Relaxed structures: SnS2

Biaxial strain was applied to SnS2 in the (001) plane. Positive strain is tensile. The atoms and the rest of the lattice relaxed, so that the only stress is the imposed one.

SnS2 (Fd-3m), -0.5% biaxial strain in the (001) plane, relaxed in PBE:
{"group": "I4_1/amd", "origin": 2, "cell": {"a": 7.423, "c": 10.598}, "sites": [["S", "16h", 0, 0.0052, 0.754], ["Sn", "8c", 0, 0, 0]]}

SnS2 (Fd-3m), +0.5% biaxial strain in the (001) plane, relaxed in PBE:
{"group": "I4_1/amd", "origin": 2, "cell": {"a": 7.498, "c": 10.504}, "sites": [["S", "16h", 0, 0.0081, 0.7526], ["Sn", "8c", 0, 0, 0]]}

SnS2 (Fd-3m), +1% biaxial strain in the (001) plane, relaxed in PBE:
{"group": "I4_1/amd", "origin": 2, "cell": {"a": 7.535, "c": 10.456}, "sites": [["S", "16h", 0, 0.0095, 0.7519], ["Sn", "8c", 0, 0, 0]]}

SnS2 (Fd-3m), +1% biaxial strain in the (001) plane, other dimensions held, relaxed in PBE:
{"group": "I4_1/amd", "origin": 2, "cell": {"a": 7.535, "c": 10.551}, "sites": [["S", "16h", 0, 0.0094, 0.7533], ["Sn", "8c", 0, 0, 0]]}
